VPt7 (I4/mmm)

The starting structure is a calculated one from the Alexandria database (agm005548086).

Structure relaxed by r2SCAN in our DFT code. Also run on that structure: the hybrid HSE06 (our DFT code) and PBEsol+SOC (VASP). Relaxed separately: PBEsol (our DFT code).

Computing times, on virtual CPUs of a shared AMD EPYC server
Method | k-points | One run
r2SCAN (our DFT code) | 10×10×10 | 1.7 min on 2 CPUs
r2SCAN (VASP) | 10×10×10 | not given
PBEsol (our DFT code) | 10×10×10 | 50 s on 2 CPUs
PBEsol+SOC (VASP) | 10×10×10 | not given
MS1 (VASP) | 10×10×10 | not given
r2SCAN (our DFT code, second run) | 10×10×10 | 1.7 min on 2 CPUs
HSE06 (our DFT code) | 10×10×10 | 2.9 min on 16 CPUs
PBEsol+DMFT (w2dynamics) | 10×10×10 | not given
One run is the wall time to compute the 8-atom cell from scratch, at fixed geometry with those k-points, plus any analysis of its bands, orbitals and charges, which differs between methods. DMFT's k-points and times are for primitive cells, which can have fewer atoms, and one run covers its bands and all the iterations of its loop.

r2SCAN tends to overstate a metal's moments. HSE06 tends to make a metal's bands too wide and its moments too large, so a GGA is often nearer to measurement. The density of states is a broadened average over interpolated bands, and can be 20% or more from the value at the Fermi level itself. The spins were started parallel, and another order may lie lower.

{"space_group": "I4/mmm (No. 139)", "abc_angstrom": [3.908, 3.908, 15.735], "angles": [90, 90, 90], "sites": [["V", "2a", 0, 0, 0], ["Pt", "2b", 0, 0, 0.5], ["Pt", "4e", 0, 0, 0.2538], ["Pt", "8g", 0, 0.5, 0.1199]]}

At 0 K, PBEsol finds no imaginary vibration at the zone centre.

Formation energy (eV/atom): r2SCAN gives −0.297, PBEsol gives −0.273
Spin moment per atom (μB): r2SCAN gives 0.16, HSE06 gives 0.43, PBEsol gives 0.07, PBEsol+SOC gives 0.08
Volume per atom (Å³): r2SCAN gives 15.02, PBEsol gives 14.72
Bulk modulus (GPa): PBEsol gives 282
Density of states at E_F (states/eV per atom): r2SCAN gives 1.17, HSE06 gives 0.49, PBEsol gives 1.25, PBEsol+SOC gives 1.20
Shear modulus (GPa): PBEsol gives 97
Debye temperature from elasticity (K): PBEsol gives 301
Highest phonon at Γ (cm⁻¹): PBEsol gives 216

It has no band gap in r2SCAN, and the states at the Fermi level are mainly Pt d. It has none in HSE06 either. The force field MEAM disagrees on the highest TO phonon at Γ, giving 282 cm⁻¹. The machine-learned potential PET-OMat-S disagrees on the shear modulus, giving 71 GPa. Dynamical mean-field theory (PBEsol+DMFT in w2dynamics; U = 4.9 eV and J = 0.64 eV on V d) describes the paramagnet at 600 K. Such results depend on U and J. The paramagnet is a Fermi liquid. It has a mass enhancement of 1.2 and unscreened d moments of up to 0.7 μB.